Relaxed structures: In2Ga3P4As

Films of In2Ga3P4As with (010) faces were cut to different thicknesses. Each has the bulk's composition, and bare surfaces. Indices refer to the conventional cell of the ordered crystal (Cm). The in-plane lattice was held at the bulk's, and all atoms relaxed.

The (010) surface of In2Ga3P4As (Cm), 4.0 Å film, relaxed in HSE06:
20
Lattice="12.0622 -0.0004 0 -2.7235 9.469 0 0 0 14.9936" pbc="T T F"
P 10.558 0.688 6.14
As -0.232 4.391 6.162
P 6.563 6.175 6.159
P 5.074 2.292 6.41
P 1.079 8.111 6.57
Ga 10.203 2.802 7.04
In 6.213 8.484 7.082
In 4.888 4.664 7.237
Ga -0.529 6.548 7.244
Ga 3.558 0.818 7.39
Ga 8.228 5.552 7.604
Ga 6.864 1.813 7.75
In -2.504 9.398 7.757
In 1.543 3.75 7.912
Ga 2.81 7.537 7.953
P 8.472 3.377 8.424
P 9.743 7.027 8.583
P 1.894 1.441 8.835
As 4.437 9.126 8.832
P 3.166 5.423 8.854

The (010) surface of In2Ga3P4As (Cm), 4.0 Å film, relaxed in PBEsol:
20
Lattice="12.0155 0.0005 0 -2.7122 9.4265 0 0 0 14.9936" pbc="T T F"
P 10.513 0.693 6.133
As -0.242 4.374 6.15
P 6.54 6.149 6.155
P 5.052 2.28 6.396
P 1.07 8.074 6.554
Ga 10.165 2.793 7.059
In 6.197 8.447 7.107
In 4.877 4.64 7.253
Ga -0.525 6.516 7.255
Ga 3.548 0.811 7.393
Ga 8.2 5.525 7.601
Ga 6.838 1.803 7.739
In -2.487 9.353 7.741
In 1.545 3.734 7.887
Ga 2.801 7.506 7.935
P 8.434 3.361 8.44
P 9.704 6.993 8.598
P 1.889 1.436 8.839
As 4.41 9.088 8.844
P 3.149 5.406 8.861

The (010) surface of In2Ga3P4As (Cm), 4.0 Å film, relaxed in r2SCAN:
20
Lattice="12.0671 -0.0077 0 -2.7303 9.4552 0 0 0 14.9936" pbc="T T F"
P 10.563 0.691 6.136
As -0.239 4.389 6.167
P 6.566 6.16 6.16
P 5.07 2.277 6.418
P 1.072 8.094 6.589
Ga 10.209 2.796 7.039
In 6.213 8.47 7.086
In 4.889 4.652 7.244
Ga -0.534 6.534 7.251
Ga 3.557 0.81 7.396
Ga 8.226 5.534 7.598
Ga 6.864 1.803 7.743
In -2.51 9.383 7.75
In 1.545 3.747 7.908
Ga 2.81 7.527 7.954
P 8.47 3.362 8.405
P 9.738 7.001 8.575
P 1.898 1.436 8.834
As 4.43 9.113 8.827
P 3.164 5.423 8.857

The (010) surface of In2Ga3P4As (Cm), 6.0 Å film, relaxed in HSE06:
30
Lattice="12.0622 -0.0004 0 -2.7235 9.469 0 0 0 16.9872" pbc="T T F"
As -0.175 4.333 6.146
P 10.738 0.678 6.217
P 5.376 2.204 6.349
P 6.897 6.067 6.315
P 1.227 8.024 6.386
In 6.244 8.455 6.732
In 4.895 4.633 6.78
Ga 3.602 0.803 6.909
Ga 10.125 2.822 6.867
Ga -0.568 6.609 6.889
In 11.875 0.125 8.494
P 1.98 1.47 8.494
Ga 6.468 1.96 8.494
P 8.473 3.347 8.494
In 1.087 3.894 8.494
P 3.149 5.389 8.494
Ga 7.873 5.689 8.494
P 9.83 7.101 8.494
Ga 2.34 7.642 8.494
As 4.384 9.051 8.494
Ga 3.602 0.803 10.078
Ga 10.125 2.822 10.12
Ga -0.568 6.609 10.098
In 4.895 4.633 10.207
In 6.244 8.455 10.255
P 5.376 2.204 10.638
P 1.227 8.024 10.601
P 6.897 6.067 10.672
P 10.738 0.678 10.77
As -0.175 4.333 10.841

The (010) surface of In2Ga3P4As (Cm), 6.0 Å film, relaxed in PBEsol:
30
Lattice="12.0155 0.0005 0 -2.7122 9.4265 0 0 0 16.9872" pbc="T T F"
As -0.174 4.314 6.142
P 10.709 0.682 6.21
P 5.365 2.185 6.345
P 6.893 6.031 6.311
P 1.227 7.985 6.38
In 4.884 4.611 6.8
In 6.233 8.413 6.753
Ga 3.593 0.797 6.927
Ga 10.086 2.81 6.886
Ga -0.563 6.579 6.907
In 11.811 0.132 8.494
P 1.964 1.469 8.494
Ga 6.428 1.961 8.494
P 8.429 3.334 8.494
In 1.06 3.886 8.494
P 3.124 5.376 8.494
Ga 7.833 5.664 8.494
P 9.782 7.071 8.494
Ga 2.307 7.618 8.494
As 4.356 9.014 8.494
Ga 3.593 0.797 10.06
Ga 10.086 2.81 10.101
Ga -0.563 6.579 10.08
In 4.884 4.611 10.187
In 6.233 8.413 10.234
P 5.365 2.185 10.642
P 1.227 7.985 10.607
P 6.893 6.031 10.676
P 10.709 0.682 10.778
As -0.174 4.314 10.845

The (010) surface of In2Ga3P4As (Cm), 6.0 Å film, relaxed in r2SCAN:
30
Lattice="12.0671 -0.0077 0 -2.7303 9.4552 0 0 0 16.9872" pbc="T T F"
As -0.188 4.333 6.148
P 10.742 0.682 6.214
P 6.909 6.048 6.317
P 5.378 2.187 6.352
P 1.217 8.009 6.39
In 6.244 8.437 6.732
In 4.898 4.62 6.78
Ga 3.606 0.796 6.914
Ga 10.126 2.815 6.87
Ga -0.573 6.599 6.894
In 11.877 0.119 8.494
P 1.986 1.466 8.494
Ga 6.471 1.95 8.494
P 8.475 3.334 8.494
In 1.079 3.891 8.494
P 3.144 5.387 8.494
Ga 7.877 5.67 8.494
P 9.831 7.079 8.494
Ga 2.332 7.632 8.494
As 4.376 9.032 8.494
Ga 3.606 0.796 10.073
Ga 10.126 2.815 10.117
Ga -0.573 6.599 10.093
In 4.898 4.62 10.207
In 6.244 8.437 10.255
P 5.378 2.187 10.635
P 1.217 8.009 10.598
P 6.909 6.048 10.671
P 10.742 0.682 10.773
As -0.188 4.333 10.84

The (010) surface of In2Ga3P4As (Cm), 8.0 Å film, relaxed in HSE06:
40
Lattice="12.0622 -0.0004 0 -2.7235 9.469 0 0 0 18.9808" pbc="T T F"
As -0.208 4.34 6.086
P 10.727 0.679 6.194
P 5.374 2.205 6.342
P 6.935 6.073 6.298
P 1.222 8.023 6.393
In 6.283 8.439 6.834
In 4.974 4.626 6.885
Ga 3.656 0.781 7.029
Ga 10.17 2.809 6.953
Ga -0.52 6.577 6.993
In 11.96 0.072 8.347
In 1.204 3.827 8.272
Ga 6.552 1.957 8.387
Ga 7.977 5.67 8.392
Ga 2.411 7.616 8.401
P 3.197 5.379 8.493
As 4.417 9.045 8.523
P 2.042 1.427 8.572
P 8.531 3.331 8.551
P 9.909 7.073 8.582
P 5.24 2.339 10.399
P 6.711 6.162 10.409
P 1.138 8.065 10.43
P 10.59 0.644 10.488
As -0.253 4.311 10.458
Ga 3.307 0.936 10.589
Ga 9.804 2.881 10.58
In 4.567 4.806 10.633
Ga -0.841 6.692 10.593
In 5.873 8.561 10.709
Ga 6.873 1.843 11.987
Ga 8.325 5.515 11.952
Ga 2.777 7.544 12.027
In 1.613 3.704 12.147
In -2.419 9.361 12.096
P 8.615 3.288 12.588
P 10.044 6.94 12.639
P 2.265 1.338 12.683
P 3.334 5.413 12.787
As 4.462 9.075 12.894

The (010) surface of In2Ga3P4As (Cm), 8.0 Å film, relaxed in PBEsol:
40
Lattice="12.0155 0.0005 0 -2.7122 9.4265 0 0 0 18.9808" pbc="T T F"
As -0.211 4.322 6.087
P 10.693 0.684 6.197
P 5.365 2.185 6.343
P 6.931 6.038 6.305
P 1.22 7.982 6.389
In 4.968 4.601 6.913
In 6.273 8.397 6.866
Ga 3.649 0.772 7.049
Ga 10.134 2.8 6.981
Ga -0.515 6.547 7.015
In 1.188 3.813 8.274
In 11.904 0.075 8.358
Ga 6.521 1.956 8.394
Ga 7.943 5.645 8.406
Ga 2.388 7.588 8.403
P 3.176 5.363 8.494
As 4.389 9.007 8.529
P 2.031 1.422 8.575
P 8.491 3.318 8.563
P 9.865 7.042 8.592
P 5.213 2.329 10.389
P 6.683 6.136 10.406
P 1.127 8.031 10.418
P 10.54 0.65 10.487
As -0.262 4.294 10.452
Ga 3.291 0.931 10.575
Ga 9.751 2.875 10.578
In 4.54 4.788 10.623
Ga -0.842 6.669 10.587
In 5.84 8.526 10.707
Ga 8.301 5.486 11.932
Ga 6.848 1.834 11.965
Ga 2.77 7.513 12
In 1.622 3.683 12.115
In -2.396 9.314 12.067
P 8.584 3.269 12.592
P 10.017 6.898 12.638
P 2.279 1.324 12.675
P 3.329 5.397 12.783
As 4.441 9.035 12.893

The (010) surface of In2Ga3P4As (Cm), 8.0 Å film, relaxed in r2SCAN:
40
Lattice="12.0671 -0.0077 0 -2.7303 9.4552 0 0 0 18.9808" pbc="T T F"
As -0.221 4.34 6.091
P 10.73 0.682 6.195
P 6.949 6.054 6.306
P 5.378 2.187 6.35
P 1.214 8.007 6.404
In 6.283 8.421 6.837
In 4.978 4.613 6.887
Ga 3.658 0.773 7.034
Ga 10.17 2.804 6.954
Ga -0.527 6.568 6.999
In 1.197 3.822 8.272
In 11.962 0.066 8.35
Ga 6.554 1.949 8.392
Ga 7.98 5.652 8.399
Ga 2.404 7.606 8.408
P 8.532 3.318 8.548
P 3.193 5.376 8.489
As 4.408 9.028 8.521
P 2.047 1.423 8.569
P 9.91 7.051 8.582
P 5.241 2.327 10.399
P 6.716 6.146 10.412
P 1.133 8.049 10.433
P 10.591 0.645 10.492
As -0.26 4.304 10.46
Ga 3.312 0.929 10.581
Ga 9.803 2.874 10.573
In 4.563 4.797 10.631
Ga -0.844 6.68 10.588
In 5.866 8.546 10.709
Ga 8.327 5.497 11.947
Ga 6.871 1.837 11.982
Ga 2.771 7.535 12.026
In 1.614 3.697 12.144
In -2.42 9.344 12.094
P 8.613 3.275 12.577
P 10.047 6.911 12.631
P 2.281 1.33 12.675
P 3.332 5.414 12.786
As 4.448 9.064 12.89
